Relaxed structures from a DFT study of interstitial K in Y2O3 (Ia-3)

They can include metastable forms and reference structures, such as a clean host or a free molecule. Learned potentials proposed many of the starting structures, and made any amorphous part.

A periodic cell (KO48Y32, charge +1), relaxed in r2SCAN:
81
Lattice="0 0 -10.6087 0 10.6087 0 10.6087 0 0" pbc="T T T"
Y 2.658 8.3 -10.604
O 3.843 1.397 -9.601
O 6.794 3.929 -9.569
O 1.496 6.682 -9.568
O 9.081 9.202 -9.571
K 1.397 1.392 -9.219
O 9.545 1.478 -9.239
O 1.017 3.84 -9.222
O 3.917 4.272 -9.169
O 6.353 6.792 -9.23
O 4.28 9.097 -9.205
O 6.681 1.047 -9.116
O 9.23 6.335 -9.116
O 1.376 9.543 -9.135
Y 5.303 2.647 -8.317
Y 0.001 7.948 -8.294
Y 8.301 0.01 -7.956
Y 2.296 5.303 -7.968
Y 7.595 5.31 -7.961
Y 3.124 10.47 -7.841
Y 5.344 7.921 -7.598
Y 10.471 2.772 -7.491
O 1.396 1.015 -6.773
O 3.929 6.332 -6.808
O 6.691 9.564 -6.796
O 4.27 1.446 -6.697
O 6.332 3.808 -6.685
O 9.181 4.317 -6.745
O 1.045 6.794 -6.685
O 9.567 9.128 -6.687
O 9.099 1.408 -6.333
O 1.447 3.918 -6.345
O 6.806 6.679 -6.346
O 3.87 9.181 -6.297
Y 0.005 0.003 -5.302
Y 2.646 2.298 -5.311
Y 7.922 3.017 -5.272
Y 5.302 5.303 -5.312
Y 10.606 5.33 -5.274
Y 2.653 7.595 -5.304
Y 7.966 8.303 -5.308
Y 5.34 10.607 -5.285
O 6.793 1.384 -4.261
O 3.809 3.929 -4.283
O 9.114 6.685 -4.26
O 1.5 9.229 -4.278
O 1.047 1.499 -3.932
O 9.564 3.818 -3.923
O 4.268 6.806 -3.935
O 6.355 9.114 -3.929
O 3.93 1.045 -3.822
O 6.679 4.268 -3.809
O 1.384 6.354 -3.822
O 9.231 9.566 -3.802
Y 5.311 2.654 -3.02
Y 10.605 7.946 -3.028
Y 2.32 0.002 -2.667
Y 3.017 5.342 -2.693
Y 7.587 10.605 -2.669
Y 8.303 5.307 -2.649
Y 0.009 2.657 -2.313
Y 5.306 7.966 -2.311
O 9.201 1.042 -1.532
O 1.408 4.279 -1.518
O 6.685 6.356 -1.501
O 3.926 9.566 -1.486
O 6.335 1.498 -1.385
O 4.317 3.87 -1.435
O 9.566 6.813 -1.384
O 1.043 9.082 -1.412
O 1.476 1.374 -1.07
O 3.818 6.691 -1.051
O 9.127 3.926 -1.048
O 6.812 9.23 -1.049
Y 10.42 10.42 -0.195
Y 2.77 3.123 -0.142
Y 5.312 0.005 -0.003
Y 7.948 2.32 -0.004
Y 0.002 5.313 -0.001
Y 5.33 5.339 -0.008
Y 7.945 7.587 -0.009

A periodic cell (KO48Y32, charge -1), relaxed in r2SCAN:
81
Lattice="0 0 -10.6087 0 10.6087 0 10.6087 0 0" pbc="T T T"
Y 5.268 0.017 -10.602
Y 0.013 5.269 -10.597
Y 2.659 8.291 -10.583
O 6.795 3.941 -9.565
O 1.514 6.64 -9.563
O 3.785 1.41 -9.545
O 9.059 9.204 -9.462
K 1.242 1.247 -9.374
O 9.447 1.557 -9.19
O 1.069 3.786 -9.205
O 3.943 4.294 -9.151
O 6.352 6.814 -9.232
O 4.275 9.117 -9.188
O 6.639 1.051 -9.101
O 9.242 6.331 -9.142
O 1.418 9.452 -9.065
Y 5.303 2.66 -8.302
Y 10.608 7.939 -8.287
Y 8.29 0.033 -7.952
Y 2.311 5.304 -7.954
Y 7.606 5.342 -7.986
Y 3.107 10.502 -7.84
Y 5.341 7.934 -7.607
Y 10.503 2.776 -7.506
O 1.41 1.069 -6.83
O 3.93 6.337 -6.793
O 6.681 9.577 -6.789
O 4.292 1.462 -6.671
O 6.338 3.82 -6.684
O 9.195 4.336 -6.749
O 1.048 6.795 -6.674
O 9.577 9.128 -6.709
O 6.802 6.684 -6.354
O 9.12 1.427 -6.336
O 1.464 3.943 -6.32
O 3.863 9.196 -6.279
Y 0.018 0.009 -5.346
Y 5.365 0.002 -5.253
Y 2.661 2.314 -5.311
Y 7.934 3.006 -5.271
Y 5.313 5.314 -5.301
Y 2.626 7.607 -5.274
Y 7.966 8.324 -5.328
Y 0.003 5.361 -5.25
O 6.813 1.381 -4.263
O 3.822 3.93 -4.275
O 9.089 6.708 -4.259
O 1.471 9.241 -4.285
O 1.052 1.513 -3.976
O 9.203 9.649 -3.985
O 9.577 3.825 -3.932
O 4.259 6.804 -3.93
O 6.356 9.088 -3.905
O 3.941 1.048 -3.819
O 6.684 4.26 -3.812
O 1.382 6.351 -3.802
Y 5.342 2.626 -3.008
Y 10.456 8.058 -2.944
Y 3.007 5.344 -2.68
Y 2.328 10.606 -2.676
Y 8.326 5.286 -2.647
Y 7.672 10.455 -2.556
Y 0.033 2.66 -2.324
Y 5.286 7.967 -2.289
O 9.206 1.148 -1.551
O 1.427 4.278 -1.496
O 6.71 6.356 -1.525
O 3.906 9.579 -1.486
O 6.331 1.47 -1.373
O 4.339 3.865 -1.419
O 9.651 6.628 -1.411
O 1.15 9.061 -1.413
O 1.562 1.425 -1.168
O 9.131 3.904 -1.035
O 3.827 6.683 -1.036
O 6.628 9.203 -0.963
Y 10.253 10.248 -0.36
Y 8.059 7.672 -0.159
Y 2.778 3.109 -0.115
Y 7.938 2.326 -0.007
Y 5.363 5.366 -0.002

A periodic cell (KO48Y32, atomic moments summing to 0.6 μB), relaxed in r2SCAN:
81
Lattice="0 0 -10.6087 0 10.6087 0 10.6087 0 0" pbc="T T T"
Y 5.291 0.01 -10.606
Y 0.008 5.291 -10.603
Y 2.66 8.293 -10.589
O 3.803 1.401 -9.565
O 6.794 3.938 -9.565
O 1.507 6.654 -9.561
O 9.065 9.201 -9.502
K 1.286 1.288 -9.329
O 9.48 1.521 -9.214
O 1.048 3.803 -9.213
O 3.936 4.285 -9.158
O 6.364 6.808 -9.238
O 4.281 9.11 -9.196
O 6.653 1.053 -9.108
O 9.235 6.333 -9.128
O 1.397 9.481 -9.097
Y 5.3 2.655 -8.305
Y 0.002 7.944 -8.284
Y 8.293 0.026 -7.954
Y 2.309 5.299 -7.959
Y 7.604 5.324 -7.97
Y 3.111 10.499 -7.845
Y 5.344 7.93 -7.604
Y 10.498 2.77 -7.502
O 1.401 1.049 -6.813
O 3.932 6.337 -6.802
O 6.687 9.569 -6.788
O 4.285 1.456 -6.679
O 6.337 3.812 -6.682
O 9.192 4.324 -6.747
O 1.049 6.794 -6.676
O 9.572 9.131 -6.696
O 6.805 6.681 -6.352
O 9.111 1.418 -6.332
O 1.456 3.936 -6.328
O 3.867 9.193 -6.291
Y 0.011 0.008 -5.323
Y 5.351 0.001 -5.27
Y 2.655 2.309 -5.315
Y 7.93 3.01 -5.27
Y 0.001 5.344 -5.263
Y 5.307 5.307 -5.307
Y 2.644 7.604 -5.291
Y 7.969 8.314 -5.319
O 3.812 3.932 -4.277
O 9.104 6.698 -4.253
O 1.486 9.235 -4.282
O 6.808 1.376 -4.25
O 1.053 1.507 -3.961
O 9.569 3.826 -3.927
O 4.262 6.805 -3.933
O 6.361 9.104 -3.916
O 9.222 9.604 -3.897
O 3.938 1.05 -3.821
O 6.681 4.262 -3.809
O 1.376 6.364 -3.806
Y 5.324 2.644 -3.01
Y 10.542 7.998 -2.988
Y 2.331 0.002 -2.671
Y 3.01 5.344 -2.685
Y 8.314 5.296 -2.645
Y 7.627 10.542 -2.616
Y 0.027 2.66 -2.321
Y 5.296 7.969 -2.301
O 9.202 1.111 -1.548
O 1.418 4.283 -1.503
O 6.699 6.361 -1.51
O 3.919 9.572 -1.485
O 6.333 1.486 -1.379
O 4.324 3.867 -1.422
O 9.604 6.717 -1.392
O 1.112 9.065 -1.414
O 1.523 1.401 -1.135
O 9.131 3.918 -1.043
O 3.826 6.687 -1.045
O 6.717 9.222 -1.011
Y 10.299 10.296 -0.315
Y 2.77 3.112 -0.117
Y 7.998 7.626 -0.072
Y 7.944 2.33 -0.003
Y 5.345 5.351 -0.005

A periodic cell (KO48Y32, charge -1), relaxed in r2SCAN:
81
Lattice="0 0 -10.6087 0 10.6087 0 10.6087 0 0" pbc="T T T"
Y 2.629 3.013 -10.599
Y 5.246 5.313 -10.566
Y 7.956 7.602 -10.599
O 3.804 1.396 -9.572
O 6.737 3.888 -9.574
O 1.556 6.715 -9.63
O 9.165 9.242 -9.609
O 9.56 1.512 -9.231
O 1.024 3.846 -9.23
O 6.327 6.786 -9.182
O 4.277 9.131 -9.229
O 1.467 9.669 -9.249
O 6.68 1.029 -9.094
O 3.896 4.249 -9.077
O 9.229 6.345 -9.141
Y 0.19 8.103 -8.505
Y 5.279 2.641 -8.298
Y 2.992 0.046 -7.961
Y 7.503 5.208 -8.026
Y 2.31 5.346 -7.951
Y 8.333 10.598 -7.92
Y 10.593 2.688 -7.619
Y 5.303 7.982 -7.589
O 9.88 9.324 -6.888
O 1.374 1.1 -6.807
O 9.23 4.329 -6.776
O 3.919 6.396 -6.779
O 4.227 1.538 -6.698
O 6.33 3.819 -6.683
O 1.055 6.819 -6.724
K 9.164 6.998 -6.721
O 6.725 9.543 -6.697
O 9.088 1.435 -6.35
O 1.515 3.939 -6.362
O 6.761 6.682 -6.386
O 3.795 9.283 -6.358
Y 10.57 0.042 -5.311
Y 5.291 0.093 -5.326
Y 2.653 2.342 -5.299
Y 7.933 3.039 -5.293
Y 2.628 7.664 -5.313
Y 0.134 5.181 -5.155
Y 5.353 5.424 -5.183
Y 7.598 8.209 -4.879
O 6.788 1.43 -4.263
O 9.243 6.691 -4.324
O 1.455 9.276 -4.268
O 3.786 3.968 -4.225
O 1.032 1.557 -3.926
O 9.548 3.825 -3.902
O 4.139 6.853 -3.906
O 3.901 1.102 -3.831
O 6.665 4.203 -3.781
O 1.381 6.371 -3.779
O 6.116 9.371 -3.806
O 9.125 9.568 -3.837
Y 5.277 2.678 -2.98
Y 10.578 7.995 -3.013
Y 2.314 0.033 -2.673
Y 8.178 5.462 -2.727
Y 7.557 0.055 -2.622
Y 2.993 5.336 -2.627
Y 10.573 2.694 -2.291
Y 5.425 7.853 -2.342
O 9.208 1.074 -1.502
O 1.361 4.279 -1.502
O 3.927 9.62 -1.509
O 6.329 1.52 -1.36
O 9.568 6.827 -1.391
O 1.037 9.154 -1.407
O 4.231 3.82 -1.348
O 6.69 6.249 -1.289
O 1.481 1.415 -1.061
O 9.094 3.947 -1.011
O 3.836 6.691 -1.041
O 6.798 9.233 -1.001
Y 10.599 0.056 -0.056
Y 2.725 8.351 -0.091
Y 7.946 2.325 0
Y 10.577 5.321 -0.029
Y 5.3 10.606 -0.009

A periodic cell (KO96Y64, charge +1), relaxed in r2SCAN:
161
Lattice="-10.6087 -10.6087 0 -10.6087 0 -10.6087 0 -10.6087 -10.6087" pbc="T T T"
O -12.139 -12.014 -20.181
K -19.83 -19.831 -19.83
O -17.306 -16.946 -19.771
O -14.874 -14.422 -19.835
Y -13.606 -15.919 -18.56
Y -12.921 -10.602 -18.561
Y -15.918 -13.26 -18.218
Y -10.744 -7.843 -18.096
O -17.297 -14.881 -17.416
O -14.537 -11.65 -17.406
O -9.216 -9.598 -17.379
O -16.946 -19.771 -17.306
O -14.881 -17.416 -17.297
O -11.656 -12.091 -17.298
O -14.424 -14.538 -16.959
O -19.771 -17.306 -16.946
O -12.12 -9.203 -16.939
Y -13.26 -18.218 -15.918
Y -15.916 -15.917 -15.916
Y -18.56 -13.607 -15.919
Y -13.264 -12.921 -15.916
Y -10.611 -10.613 -15.907
Y -7.96 -8.318 -15.914
Y -10.609 -5.281 -15.88
O -14.422 -19.835 -14.874
O -17.416 -17.297 -14.881
O -12.104 -14.538 -14.872
O -9.116 -11.99 -14.882
O -14.426 -9.235 -14.869
O -11.65 -17.406 -14.537
O -16.959 -14.424 -14.538
O -14.872 -12.104 -14.538
O -9.566 -9.113 -14.535
O -11.658 -6.797 -14.528
O -14.538 -16.959 -14.424
O -19.834 -14.874 -14.422
O -9.235 -14.87 -14.426
O -11.992 -11.655 -14.42
O -6.681 -9.569 -14.429
Y -15.919 -18.56 -13.607
Y -10.615 -13.259 -13.608
Y -18.218 -15.918 -13.26
Y -12.921 -15.916 -13.264
Y -13.607 -10.616 -13.259
Y -8.302 -10.612 -13.263
Y -3.025 -10.609 -13.281
Y -12.915 -5.306 -13.253
Y -10.602 -18.561 -12.922
Y -15.916 -13.264 -12.921
Y -5.306 -13.253 -12.915
Y -10.611 -7.959 -12.913
O -12.014 -20.181 -12.139
O -9.203 -16.94 -12.121
O -14.538 -14.873 -12.104
O -17.298 -11.656 -12.091
O -6.679 -11.649 -12.108
O -11.994 -9.565 -12.103
O -9.233 -6.348 -12.106
O -11.655 -14.42 -11.992
O -20.181 -12.139 -12.014
O -9.565 -12.103 -11.994
O -14.882 -9.117 -11.99
O -4.267 -9.115 -11.991
O -6.351 -6.8 -11.992
O -11.654 -3.798 -11.987
O -12.091 -17.298 -11.656
O -6.796 -14.528 -11.658
O -14.42 -11.992 -11.655
O -3.798 -11.987 -11.654
O -9.117 -9.234 -11.656
O -17.406 -14.537 -11.65
O -12.107 -6.679 -11.649
Y -7.843 -18.095 -10.744
Y -10.613 -15.907 -10.611
Y -5.281 -15.88 -10.609
Y -13.259 -13.608 -10.616
Y -18.561 -12.922 -10.602
Y -7.959 -12.913 -10.611
Y -15.907 -10.611 -10.613
Y -10.611 -10.612 -10.611
Y -5.305 -10.61 -10.607
Y -13.263 -8.302 -10.611
Y -2.664 -8.291 -10.611
Y -7.96 -7.617 -10.61
Y -10.607 -5.306 -10.61
Y -5.309 -5.312 -10.617
Y -13.281 -3.025 -10.609
O -9.113 -14.535 -9.566
O -12.103 -11.994 -9.565
O -17.379 -9.215 -9.598
O -6.799 -9.235 -9.569
O -14.429 -6.681 -9.569
O -3.81 -6.685 -9.565
O -9.117 -3.931 -9.567
O -9.597 -17.379 -9.217
O -14.869 -14.426 -9.235
O -16.939 -12.121 -9.203
O -6.347 -12.106 -9.233
O -11.655 -9.118 -9.234
O -1.07 -9.131 -9.233
O -9.569 -6.8 -9.234
O -11.99 -14.882 -9.117
O -9.234 -11.656 -9.118
O -14.534 -9.567 -9.113
O -3.931 -9.567 -9.117
O -6.683 -6.349 -9.119
O -11.991 -4.267 -9.115
O -9.233 -1.071 -9.131
Y -10.611 -13.263 -8.302
Y -15.914 -7.96 -8.318
Y -5.313 -7.961 -8.302
Y -10.61 -2.664 -8.291
Y -8.318 -15.914 -7.96
Y -12.913 -10.611 -7.959
Y -7.616 -10.61 -7.96
Y -8.302 -5.313 -7.961
Y -3.019 -5.293 -7.966
Y -18.095 -10.744 -7.842
Y -10.61 -7.961 -7.616
Y -5.269 -2.689 -7.599
O -14.528 -11.658 -6.796
O -9.234 -9.569 -6.799
O -11.992 -6.351 -6.8
O -6.682 -4.27 -6.798
O -9.569 -14.429 -6.681
O -11.649 -12.108 -6.679
O -6.349 -9.119 -6.683
O -4.27 -6.798 -6.682
O -1.429 -6.291 -6.746
O -9.565 -3.811 -6.685
O -6.8 -11.992 -6.351
O -12.106 -9.233 -6.347
O -9.119 -6.683 -6.349
O -3.806 -3.93 -6.341
O -6.745 -1.429 -6.291
Y -13.253 -12.915 -5.306
Y -15.88 -10.609 -5.281
Y -10.61 -10.607 -5.306
Y -5.312 -10.617 -5.309
Y -7.961 -8.302 -5.313
Y -2.689 -7.599 -5.269
Y -10.617 -5.309 -5.312
Y -5.309 -5.309 -5.309
Y -7.966 -3.019 -5.293
O -9.114 -11.991 -4.267
O -6.798 -6.682 -4.27
O -1.499 -3.926 -4.256
O -9.567 -9.117 -3.931
O -6.34 -3.807 -3.929
O -4.256 -1.499 -3.926
O -11.987 -11.654 -3.798
O -6.685 -9.565 -3.81
O -3.929 -6.341 -3.806
Y -10.609 -13.281 -3.025
Y -5.293 -7.966 -3.019
Y -8.291 -10.61 -2.664
Y -7.598 -5.269 -2.689
O -3.925 -4.256 -1.499
O -6.291 -6.745 -1.429
O -9.131 -9.234 -1.07
Y -0.192 -0.192 -0.192

A periodic cell (KO96Y64, charge -1), relaxed in r2SCAN:
161
Lattice="-10.6087 -10.6087 0 -10.6087 0 -10.6087 0 -10.6087 -10.6087" pbc="T T T"
O -12.157 -12.016 -20.065
K -19.973 -19.971 -19.973
O -17.289 -16.936 -19.758
O -14.877 -14.411 -19.844
Y -13.605 -15.891 -18.592
Y -12.939 -10.587 -18.556
Y -15.918 -13.269 -18.236
Y -10.725 -7.85 -18.106
O -17.302 -14.881 -17.406
O -14.55 -11.655 -17.398
O -9.22 -9.578 -17.409
O -16.937 -19.759 -17.289
O -14.882 -17.407 -17.302
O -11.655 -12.098 -17.267
O -14.423 -14.535 -16.96
O -19.759 -17.289 -16.936
O -12.107 -9.206 -16.911
Y -13.269 -18.235 -15.918
Y -15.916 -15.916 -15.916
Y -18.592 -13.605 -15.891
Y -13.27 -12.918 -15.919
Y -10.611 -10.615 -15.918
Y -7.953 -8.311 -15.915
Y -10.609 -5.258 -15.858
O -14.411 -19.844 -14.877
O -17.407 -17.302 -14.881
O -12.111 -14.535 -14.877
O -9.122 -11.999 -14.888
O -14.431 -9.242 -14.874
O -11.655 -17.399 -14.55
O -16.96 -14.423 -14.535
O -14.877 -12.111 -14.535
O -9.565 -9.118 -14.548
O -11.658 -6.808 -14.537
O -14.535 -16.96 -14.423
O -19.844 -14.878 -14.411
O -9.242 -14.875 -14.43
O -11.994 -11.655 -14.419
O -6.685 -9.576 -14.423
Y -15.891 -18.592 -13.605
Y -10.622 -13.267 -13.615
Y -18.236 -15.918 -13.269
Y -12.918 -15.919 -13.27
Y -13.615 -10.622 -13.267
Y -8.316 -10.62 -13.272
Y -12.914 -5.331 -13.26
Y -2.952 -10.753 -13.182
Y -10.587 -18.557 -12.939
Y -15.919 -13.27 -12.918
Y -5.332 -13.26 -12.914
Y -10.616 -7.976 -12.922
O -12.016 -20.066 -12.156
O -9.206 -16.911 -12.106
O -14.535 -14.877 -12.111
O -17.267 -11.656 -12.099
O -6.741 -11.657 -12.11
O -12 -9.59 -12.113
O -9.225 -6.39 -12.116
O -11.655 -14.419 -11.994
O -20.065 -12.156 -12.017
O -9.591 -12.113 -12
O -14.888 -9.122 -11.999
O -4.277 -9.147 -11.981
O -6.341 -6.813 -11.995
O -11.592 -3.99 -12.026
O -12.098 -17.267 -11.656
O -17.399 -14.55 -11.654
O -6.808 -14.536 -11.657
O -14.419 -11.994 -11.655
O -9.125 -9.251 -11.662
O -12.111 -6.741 -11.658
O -3.99 -12.026 -11.591
Y -13.182 -2.95 -10.753
Y -7.85 -18.107 -10.725
Y -10.615 -15.918 -10.611
Y -5.258 -15.858 -10.608
Y -13.267 -13.615 -10.622
Y -18.557 -12.939 -10.587
Y -7.976 -12.922 -10.615
Y -15.919 -10.611 -10.615
Y -10.62 -10.62 -10.62
Y -5.348 -10.609 -10.609
Y -13.272 -8.316 -10.62
Y -2.674 -8.281 -10.617
Y -7.96 -7.629 -10.623
Y -10.61 -5.348 -10.609
Y -5.314 -5.318 -10.627
O -9.118 -14.547 -9.564
O -12.114 -11.999 -9.591
O -17.409 -9.22 -9.578
O -6.84 -9.232 -9.55
O -14.423 -6.685 -9.576
O -3.83 -6.682 -9.569
O -9.112 -3.973 -9.573
O -11.662 -9.125 -9.25
O -9.579 -17.409 -9.219
O -14.875 -14.431 -9.242
O -16.913 -12.107 -9.206
O -6.39 -12.116 -9.225
O -1.169 -9.05 -9.175
O -9.55 -6.84 -9.232
O -11.999 -14.887 -9.122
O -9.251 -11.662 -9.125
O -14.548 -9.565 -9.118
O -3.974 -9.574 -9.111
O -6.686 -6.351 -9.13
O -11.981 -4.277 -9.147
O -9.178 -1.168 -9.053
Y -10.62 -13.272 -8.316
Y -15.916 -7.953 -8.311
Y -5.326 -7.969 -8.306
Y -10.617 -2.674 -8.281
Y -8.311 -15.916 -7.953
Y -12.922 -10.615 -7.976
Y -7.629 -10.622 -7.96
Y -8.307 -5.325 -7.969
Y -3.022 -5.308 -7.971
Y -18.108 -10.724 -7.85
Y -10.622 -7.96 -7.628
Y -5.277 -2.686 -7.604
O -14.537 -11.657 -6.808
O -9.232 -9.55 -6.84
O -11.995 -6.341 -6.812
O -6.689 -4.277 -6.808
O -9.576 -14.423 -6.685
O -11.658 -12.111 -6.741
O -6.351 -9.13 -6.686
O -4.277 -6.808 -6.688
O -1.426 -6.292 -6.746
O -9.569 -3.83 -6.682
O -12.116 -9.225 -6.389
O -9.13 -6.687 -6.351
O -3.822 -3.946 -6.363
O -6.812 -11.995 -6.341
O -6.747 -1.425 -6.293
Y -13.261 -12.914 -5.331
Y -15.859 -10.608 -5.258
Y -10.609 -10.61 -5.348
Y -5.318 -10.627 -5.314
Y -7.969 -8.306 -5.325
Y -2.687 -7.604 -5.277
Y -10.627 -5.314 -5.318
Y -5.312 -5.312 -5.312
Y -7.971 -3.021 -5.309
O -9.147 -11.981 -4.277
O -6.809 -6.688 -4.277
O -1.528 -3.92 -4.263
O -12.026 -11.592 -3.989
O -9.574 -9.112 -3.974
O -6.363 -3.822 -3.946
O -4.263 -1.528 -3.92
O -6.682 -9.569 -3.831
O -3.946 -6.363 -3.822
Y -10.753 -13.182 -2.951
Y -5.309 -7.971 -3.021
Y -8.281 -10.617 -2.674
Y -7.604 -5.277 -2.687
O -3.92 -4.262 -1.529
O -6.292 -6.746 -1.425
O -9.05 -9.176 -1.169
Y -0.359 -0.361 -0.36

A periodic cell (KO96Y64, atomic moments summing to 0.6 μB), relaxed in r2SCAN:
161
Lattice="-10.6087 -10.6087 0 -10.6087 0 -10.6087 0 -10.6087 -10.6087" pbc="T T T"
O -12.157 -12.021 -20.099
K -19.931 -19.93 -19.931
O -17.29 -16.94 -19.765
O -14.86 -14.406 -19.847
Y -13.604 -15.905 -18.576
Y -12.933 -10.59 -18.555
Y -15.914 -13.262 -18.228
Y -10.726 -7.848 -18.107
O -17.296 -14.878 -17.412
O -14.544 -11.651 -17.399
O -9.219 -9.577 -17.403
O -16.94 -19.765 -17.291
O -14.878 -17.412 -17.296
O -11.653 -12.092 -17.278
O -14.422 -14.537 -16.96
O -19.765 -17.291 -16.94
O -12.109 -9.201 -16.925
Y -13.262 -18.228 -15.914
Y -15.916 -15.916 -15.917
Y -18.575 -13.604 -15.905
Y -13.264 -12.918 -15.918
Y -10.609 -10.612 -15.914
Y -7.956 -8.308 -15.915
Y -10.609 -5.267 -15.868
O -14.406 -19.847 -14.861
O -17.412 -17.296 -14.878
O -12.107 -14.535 -14.873
O -9.116 -11.992 -14.886
O -14.427 -9.236 -14.87
O -11.651 -17.399 -14.544
O -16.96 -14.422 -14.537
O -14.872 -12.107 -14.535
O -9.566 -9.113 -14.543
O -11.657 -6.802 -14.535
O -14.536 -16.96 -14.422
O -19.847 -14.861 -14.407
O -9.236 -14.87 -14.427
O -11.993 -11.65 -14.418
O -6.683 -9.57 -14.426
Y -15.905 -18.575 -13.604
Y -10.616 -13.26 -13.615
Y -18.227 -15.914 -13.263
Y -12.918 -15.917 -13.264
Y -13.614 -10.617 -13.26
Y -8.31 -10.613 -13.269
Y -12.911 -5.323 -13.255
Y -2.987 -10.673 -13.231
Y -10.59 -18.556 -12.934
Y -15.917 -13.264 -12.918
Y -5.323 -13.255 -12.911
Y -10.613 -7.966 -12.919
O -12.02 -20.099 -12.157
O -9.201 -16.925 -12.11
O -14.535 -14.873 -12.107
O -17.278 -11.654 -12.092
O -6.714 -11.653 -12.11
O -11.997 -9.577 -12.107
O -9.228 -6.369 -12.111
O -11.65 -14.418 -11.993
O -20.099 -12.157 -12.021
O -9.577 -12.107 -11.997
O -14.886 -9.116 -11.992
O -4.274 -9.132 -11.985
O -6.346 -6.805 -11.994
O -11.623 -3.903 -12.004
O -12.091 -17.278 -11.654
O -17.398 -14.544 -11.651
O -6.802 -14.534 -11.658
O -14.418 -11.993 -11.65
O -9.123 -9.241 -11.66
O -12.11 -6.714 -11.653
O -3.903 -12.004 -11.623
Y -7.847 -18.107 -10.727
Y -13.231 -2.988 -10.673
Y -10.612 -15.913 -10.61
Y -5.267 -15.867 -10.609
Y -13.26 -13.615 -10.616
Y -18.555 -12.933 -10.59
Y -7.966 -12.919 -10.613
Y -15.914 -10.61 -10.612
Y -10.615 -10.615 -10.615
Y -5.33 -10.609 -10.608
Y -13.269 -8.31 -10.613
Y -2.671 -8.281 -10.613
Y -7.959 -7.623 -10.616
Y -10.608 -5.33 -10.609
Y -5.309 -5.315 -10.62
O -9.113 -14.542 -9.566
O -12.107 -11.997 -9.578
O -17.402 -9.219 -9.577
O -6.821 -9.234 -9.56
O -14.426 -6.683 -9.571
O -3.82 -6.682 -9.564
O -9.114 -3.958 -9.569
O -9.577 -17.403 -9.219
O -14.87 -14.427 -9.236
O -16.926 -12.11 -9.201
O -6.368 -12.111 -9.229
O -11.66 -9.123 -9.241
O -1.133 -9.094 -9.209
O -9.56 -6.821 -9.234
O -11.992 -14.886 -9.116
O -9.241 -11.66 -9.123
O -14.542 -9.566 -9.113
O -3.958 -9.569 -9.114
O -6.684 -6.35 -9.125
O -11.985 -4.274 -9.132
O -9.21 -1.133 -9.096
Y -10.612 -13.269 -8.31
Y -15.915 -7.957 -8.308
Y -5.321 -7.963 -8.302
Y -10.612 -2.672 -8.281
Y -8.307 -15.915 -7.957
Y -12.919 -10.613 -7.966
Y -7.623 -10.615 -7.96
Y -8.302 -5.321 -7.964
Y -3.018 -5.301 -7.966
Y -18.107 -10.726 -7.848
Y -10.615 -7.96 -7.623
Y -5.277 -2.687 -7.601
O -14.534 -11.658 -6.802
O -9.234 -9.56 -6.821
O -11.994 -6.346 -6.805
O -6.684 -4.273 -6.802
O -9.57 -14.426 -6.683
O -11.653 -12.11 -6.715
O -6.35 -9.125 -6.685
O -4.273 -6.802 -6.685
O -1.421 -6.291 -6.745
O -9.563 -3.82 -6.682
O -12.111 -9.228 -6.369
O -9.125 -6.685 -6.35
O -3.813 -3.936 -6.35
O -6.805 -11.994 -6.347
O -6.745 -1.421 -6.291
Y -13.255 -12.911 -5.323
Y -15.867 -10.609 -5.267
Y -10.609 -10.608 -5.33
Y -5.315 -10.62 -5.31
Y -7.963 -8.302 -5.321
Y -2.687 -7.601 -5.276
Y -10.62 -5.309 -5.315
Y -5.31 -5.311 -5.311
Y -7.966 -3.018 -5.302
O -9.132 -11.985 -4.275
O -6.802 -6.684 -4.274
O -1.517 -3.919 -4.255
O -9.569 -9.114 -3.958
O -12.004 -11.623 -3.903
O -6.35 -3.813 -3.936
O -4.254 -1.517 -3.919
O -6.682 -9.563 -3.821
O -3.936 -6.35 -3.813
Y -10.673 -13.231 -2.988
Y -5.301 -7.966 -3.019
Y -8.281 -10.612 -2.672
Y -7.601 -5.276 -2.687
O -3.919 -4.254 -1.518
O -6.29 -6.745 -1.422
O -9.093 -9.208 -1.134
Y -0.308 -0.31 -0.309
